Relaxed structures: Cs2CdPbF6

In Cs2CdPbF6, every F atom was replaced by H, Cl, Br or I. Each began in the structure of Cs2CdPbF6, and the atoms and the lattice relaxed within its symmetry.

Cs2CdPbF6 (Fm-3m), relaxed in PBEsol+D3 (GPAW):
{"group": "Fm-3m", "cell": {"a": 9.217}, "sites": [["Cd", "4a", 0, 0, 0], ["Cs", "8c", 0.25, 0.25, 0.25], ["F", "24e", 0, 0, 0.2403], ["Pb", "4b", 0, 0, 0.5]]}

Cs2CdPbF6 (Fm-3m), relaxed in LDA (SIESTA):
{"group": "Fm-3m", "cell": {"a": 9.109}, "sites": [["Cd", "4a", 0, 0, 0], ["Cs", "8c", 0.25, 0.25, 0.25], ["F", "24e", 0, 0, 0.2398], ["Pb", "4b", 0, 0, 0.5]]}

Cs2CdPbH6 (Fm-3m), unstable to distortion according to a learned potential, relaxed in PBEsol+D3 (GPAW):
{"group": "Fm-3m", "cell": {"a": 8.693}, "sites": [["Cd", "4a", 0, 0, 0], ["Cs", "8c", 0.25, 0.25, 0.25], ["H", "24e", 0, 0, 0.2323], ["Pb", "4b", 0, 0, 0.5]]}

Cs2CdPbCl6 (Fm-3m), relaxed in PBEsol+D3 (GPAW):
{"group": "Fm-3m", "cell": {"a": 10.744}, "sites": [["Cd", "4a", 0, 0, 0], ["Cl", "24e", 0, 0, 0.2402], ["Cs", "8c", 0.25, 0.25, 0.25], ["Pb", "4b", 0, 0, 0.5]]}

Cs2CdPbBr6 (Fm-3m), unstable to distortion according to a learned potential, relaxed in PBEsol+D3 (GPAW):
{"group": "Fm-3m", "cell": {"a": 11.258}, "sites": [["Br", "24e", 0, 0, 0.2413], ["Cd", "4a", 0, 0, 0], ["Cs", "8c", 0.25, 0.25, 0.25], ["Pb", "4b", 0, 0, 0.5]]}

Cs2CdPbI6 (Fm-3m), unstable to distortion according to a learned potential, relaxed in PBEsol+D3 (GPAW):
{"group": "Fm-3m", "cell": {"a": 12.036}, "sites": [["Cd", "4a", 0, 0, 0], ["Cs", "8c", 0.25, 0.25, 0.25], ["I", "24e", 0, 0, 0.2427], ["Pb", "4b", 0, 0, 0.5]]}

Cs2CdPbI6 (Fm-3m), unstable to distortion according to a learned potential, relaxed in LDA (SIESTA):
{"group": "Fm-3m", "cell": {"a": 11.944}, "sites": [["Cd", "4a", 0, 0, 0], ["Cs", "8c", 0.25, 0.25, 0.25], ["I", "24e", 0, 0, 0.2422], ["Pb", "4b", 0, 0, 0.5]]}
